Relaxed structures: MoPt2

In MoPt2, every Pt atom was replaced by Ni or Pd. Each began in the structure of MoPt2, and the atoms and the lattice relaxed within its symmetry.

MoPd2 (Immm), unstable to distortion according to a learned potential, relaxed in HSE06:
{"group": "Immm", "cell": {"a": 2.737, "b": 3.922, "c": 8.173}, "sites": [["Mo", "2a", 0, 0, 0], ["Pd", "4i", 0, 0, 0.3346]]}

MoNi2 (Immm), held on the lattice of MoPt2, relaxed in r2SCAN:
{"group": "Immm", "cell": {"a": 2.76, "b": 3.955, "c": 8.305}, "sites": [["Mo", "2a", 0, 0, 0], ["Ni", "4i", 0, 0, 0.3351]]}

MoNi2 (Immm), held on the lattice of MoPt2, relaxed in PBEsol:
{"group": "Immm", "cell": {"a": 2.746, "b": 3.932, "c": 8.261}, "sites": [["Mo", "2a", 0, 0, 0], ["Ni", "4i", 0, 0, 0.3352]]}

MoNi2 (Immm), held on the lattice of MoPt2, relaxed in HSE06:
{"group": "Immm", "cell": {"a": 2.745, "b": 3.943, "c": 8.259}, "sites": [["Mo", "2a", 0, 0, 0], ["Ni", "4i", 0, 0, 0.3355]]}
